Relaxed structures: MnFe2CoNi2

Films of MnFe2CoNi2 with (001) faces were cut to different thicknesses. Each has the bulk's composition, and bare surfaces. Indices refer to the conventional cell of the ordered crystal (P2/m). The in-plane lattice was held at the bulk's, and all atoms relaxed.

The (001) surface of MnFe2CoNi2 (P2/m), 6.1 Å film, spin-polarized, relaxed in PBE (GPAW):
6
Lattice="4.1722 0 0 0 2.7637 0 0 0 17.1268" pbc="T T F"
Fe 0.76 0 6.514
Ni 2.847 1.382 6.587
Mn 2.847 0 8.563
Co 0.76 1.382 8.563
Ni 2.847 1.382 10.54
Fe 0.76 0 10.613
